Relaxed structures: YNb2O6

Films of YNb2O6 with (010) faces were cut to different thicknesses. Each has the bulk's composition, and bare surfaces. Indices refer to the conventional cell of the ordered crystal (C2/m). The in-plane lattice was held at the bulk's, and all atoms relaxed.

YNb2O6 (C2/m), relaxed in PBEsol:
{"group": "C2/m", "cell": {"a": 10.084, "b": 3.823, "c": 7.062, "beta": 117.52}, "sites": [["Nb", "4i", 0.1784, 0, 0.6221], ["O", "4i", 0.0221, 0, 0.6961], ["O", "4i", 0.1477, 0.5, 0.1083], ["O", "4i", 0.2139, 0.5, 0.5869], ["Y", "2a", 0, 0, 0]]}

YNb2O6 (C2/m), relaxed in r2SCAN+D3(BJ):
{"group": "C2/m", "cell": {"a": 10.092, "b": 3.824, "c": 7.063, "beta": 117.3}, "sites": [["Nb", "4i", 0.1791, 0, 0.6246], ["O", "4i", 0.0217, 0, 0.6953], ["O", "4i", 0.1487, 0.5, 0.1055], ["O", "4i", 0.2153, 0.5, 0.5883], ["Y", "2a", 0, 0, 0]]}

The (010) surface of YNb2O6 (C2/m), 3.8 Å film, relaxed in r2SCAN:
18
Lattice="9.326 -0.0226 0 -1.8562 6.8445 0 0 0 14.9115" pbc="T T F"
O 1.534 0.062 6.12
O 5.936 6.76 6.12
O 6.289 2.543 6.389
O 1.181 4.279 6.389
Nb 6.175 0.488 6.773
O 4.111 1.183 6.772
O 3.359 5.639 6.772
Nb 1.295 6.334 6.773
Y 3.735 3.411 7.308
Y 0 0 7.604
O -0.376 2.228 8.14
Nb 6.886 2.901 8.138
Nb 0.584 3.921 8.138
O 7.846 4.594 8.14
O 6.772 0.845 8.522
O 0.698 5.977 8.522
O 2.201 3.349 8.792
O 5.269 3.473 8.792

The (010) surface of YNb2O6 (C2/m), 3.8 Å film, relaxed in PBEsol:
18
Lattice="9.2607 -0.0034 0 -1.8291 6.8205 0 0 0 14.9115" pbc="T T F"
O 1.525 0.029 6.077
O 5.906 6.788 6.077
O 6.207 2.563 6.398
O 1.224 4.254 6.398
Nb 6.129 0.51 6.776
O 4.071 1.188 6.797
O 3.361 5.629 6.797
Nb 1.303 6.307 6.776
Y 3.716 3.409 7.348
Y 0 0 7.563
O -0.355 2.22 8.115
Nb 6.847 2.895 8.136
Nb 0.584 3.922 8.136
O 7.787 4.597 8.115
O 6.769 0.843 8.514
O 0.662 5.975 8.514
O 2.191 3.379 8.835
O 5.241 3.438 8.835

The (010) surface of YNb2O6 (C2/m), 3.8 Å film, relaxed in r2SCAN+D3(BJ):
18
Lattice="9.2923 -0.0112 0 -1.8412 6.8192 0 0 0 14.9115" pbc="T T F"
O 1.521 0.041 6.091
O 5.93 6.767 6.091
O 6.25 2.565 6.403
O 1.201 4.243 6.403
Nb 6.157 0.501 6.757
O 4.088 1.185 6.758
O 3.363 5.623 6.758
Nb 1.294 6.307 6.757
Y 3.726 3.404 7.312
Y 0 0 7.599
O -0.362 2.219 8.154
Nb 6.861 2.892 8.155
Nb 0.59 3.916 8.155
O 7.814 4.589 8.154
O 6.767 0.828 8.509
O 0.684 5.98 8.509
O 2.205 3.363 8.821
O 5.246 3.445 8.821

The (010) surface of YNb2O6 (C2/m), 5.7 Å film, relaxed in r2SCAN:
27
Lattice="9.326 -0.0226 0 -1.8562 6.8445 0 0 0 16.823" pbc="T T F"
O 4.026 1.126 6.075
O 3.444 5.696 6.075
Nb 6.107 0.619 6.537
O 6.139 2.677 6.533
O 1.331 4.145 6.533
Nb 1.363 6.202 6.537
O 7.821 0.09 6.677
Y 3.735 3.411 6.674
O -0.351 6.732 6.677
Y 0 0 8.412
O 5.87 0.857 8.412
O -0.416 2.266 8.412
O 2.52 2.844 8.412
Nb 6.736 3.07 8.412
Nb 0.734 3.752 8.412
O 4.95 3.978 8.412
O 7.886 4.556 8.412
O 1.599 5.965 8.412
O 7.821 0.09 10.146
Y 3.735 3.411 10.149
O -0.351 6.732 10.146
Nb 6.107 0.619 10.286
O 6.139 2.677 10.29
O 1.331 4.145 10.29
Nb 1.363 6.202 10.286
O 4.026 1.126 10.748
O 3.444 5.696 10.748

The (010) surface of YNb2O6 (C2/m), 5.7 Å film, relaxed in PBEsol:
27
Lattice="9.2607 -0.0034 0 -1.8291 6.8205 0 0 0 16.823" pbc="T T F"
O 3.993 1.131 6.075
O 3.439 5.686 6.075
Nb 6.051 0.647 6.543
O 6.086 2.693 6.529
O 1.345 4.124 6.529
Nb 1.38 6.17 6.543
O 7.769 0.119 6.688
Y 3.716 3.409 6.683
O -0.338 6.698 6.688
Y 0 0 8.412
O 5.814 0.873 8.412
O -0.408 2.264 8.412
O 2.512 2.844 8.412
Nb 6.697 3.057 8.412
Nb 0.734 3.76 8.412
O 4.92 3.973 8.412
O 7.84 4.553 8.412
O 1.617 5.944 8.412
O 7.769 0.119 10.135
Y 3.716 3.409 10.14
O -0.338 6.698 10.135
Nb 6.051 0.647 10.28
O 6.086 2.693 10.295
O 1.345 4.124 10.295
Nb 1.38 6.17 10.28
O 3.993 1.131 10.748
O 3.439 5.686 10.748

The (010) surface of YNb2O6 (C2/m), 5.7 Å film, relaxed in r2SCAN+D3(BJ):
27
Lattice="9.2923 -0.0112 0 -1.8412 6.8192 0 0 0 16.823" pbc="T T F"
O 4.011 1.129 6.072
O 3.441 5.679 6.072
Nb 6.089 0.626 6.536
O 6.118 2.681 6.531
O 1.333 4.127 6.531
Nb 1.362 6.182 6.536
O 7.801 0.09 6.669
Y 3.726 3.404 6.672
O -0.35 6.718 6.669
Y 0 0 8.412
O 5.858 0.863 8.412
O -0.419 2.255 8.412
O 2.515 2.827 8.412
Nb 6.715 3.068 8.412
Nb 0.736 3.739 8.412
O 4.936 3.981 8.412
O 7.87 4.553 8.412
O 1.594 5.945 8.412
O 7.801 0.09 10.154
Y 3.726 3.404 10.151
O -0.35 6.718 10.154
Nb 6.089 0.626 10.287
O 6.118 2.681 10.292
O 1.333 4.127 10.292
Nb 1.362 6.182 10.287
O 4.011 1.129 10.751
O 3.441 5.679 10.751

The (010) surface of YNb2O6 (C2/m), 7.6 Å film, relaxed in r2SCAN:
36
Lattice="9.326 -0.0226 0 -1.8562 6.8445 0 0 0 18.7345" pbc="T T F"
O 7.852 0.238 6.301
O -0.382 6.584 6.301
O 3.981 1.107 6.352
O 3.489 5.714 6.352
O 6.001 2.757 6.489
O 1.469 4.064 6.489
Nb 6.123 0.663 6.57
Nb 1.347 6.159 6.57
Y 3.735 3.411 6.982
Y 0 0 8.045
O -0.454 2.259 8.201
O 7.924 4.563 8.201
Nb 6.828 2.982 8.281
Nb 0.642 3.84 8.281
O 6.21 0.812 8.438
O 1.26 6.01 8.438
O 2.406 3.166 8.755
O 5.063 3.656 8.755
O 1.329 0.245 9.979
O 6.141 6.577 9.979
O 6.851 2.576 10.297
O 0.619 4.246 10.297
Nb 6.233 0.406 10.454
O 4.189 1.152 10.534
O 3.281 5.67 10.534
Nb 1.236 6.415 10.454
Y 3.735 3.411 10.689
Y 0 0 11.753
O 7.06 0.631 12.246
Nb 6.938 2.725 12.165
Nb 0.532 4.097 12.165
O 0.41 6.191 12.246
O -0.246 2.304 12.382
O 5.209 3.15 12.433
O 2.261 3.671 12.433
O 7.716 4.518 12.382

The (010) surface of YNb2O6 (C2/m), 7.6 Å film, relaxed in PBEsol:
36
Lattice="9.2607 -0.0034 0 -1.8291 6.8205 0 0 0 18.7345" pbc="T T F"
O 7.796 0.273 6.304
O 3.957 1.12 6.333
O 3.475 5.697 6.333
O -0.364 6.544 6.304
O 5.967 2.784 6.49
O 1.464 4.034 6.49
Nb 6.06 0.696 6.571
Nb 1.372 6.121 6.571
Y 3.716 3.409 6.998
Y 0 0 8.02
O -0.438 2.254 8.195
O 7.87 4.564 8.195
Nb 6.796 2.934 8.289
Nb 0.636 3.883 8.289
O 6.121 0.771 8.433
O 1.311 6.047 8.433
O 2.392 3.213 8.774
O 5.04 3.604 8.774
O 1.324 0.196 9.96
O 6.107 6.621 9.96
O 6.856 2.635 10.301
O 0.576 4.182 10.301
Nb 6.181 0.472 10.445
Nb 1.251 6.346 10.445
O 4.154 1.155 10.539
O 3.278 5.662 10.539
Y 3.716 3.409 10.715
Y 0 0 11.737
O 7.009 0.622 12.245
Nb 6.917 2.709 12.163
Nb 0.515 4.108 12.163
O 0.422 6.195 12.245
O -0.241 2.288 12.402
O 5.18 3.132 12.43
O 2.251 3.685 12.43
O 7.673 4.529 12.402

The (010) surface of YNb2O6 (C2/m), 7.6 Å film, relaxed in r2SCAN+D3(BJ):
36
Lattice="9.2923 -0.0112 0 -1.8412 6.8192 0 0 0 18.7345" pbc="T T F"
O 7.831 0.242 6.297
O -0.38 6.566 6.297
O 3.965 1.112 6.351
O 3.486 5.696 6.351
O 5.985 2.758 6.488
O 1.466 4.05 6.488
Nb 6.105 0.668 6.569
Nb 1.346 6.14 6.569
Y 3.726 3.404 6.979
Y 0 0 8.05
O -0.453 2.246 8.207
O 7.904 4.562 8.207
Nb 6.805 2.986 8.281
Nb 0.646 3.822 8.281
O 6.193 0.825 8.438
O 1.258 5.983 8.438
O 2.404 3.142 8.754
O 5.047 3.666 8.754
O 1.321 0.262 9.981
O 6.13 6.546 9.981
O 6.825 2.568 10.296
O 0.626 4.24 10.296
Nb 6.213 0.407 10.453
O 4.179 1.158 10.528
O 3.272 5.65 10.528
Nb 1.238 6.401 10.453
Y 3.726 3.404 10.684
Y 0 0 11.755
O 7.033 0.635 12.247
Nb 6.913 2.725 12.165
Nb 0.538 4.083 12.165
O 0.418 6.173 12.247
O -0.24 2.292 12.384
O 5.186 3.15 12.438
O 2.265 3.657 12.438
O 7.691 4.516 12.384
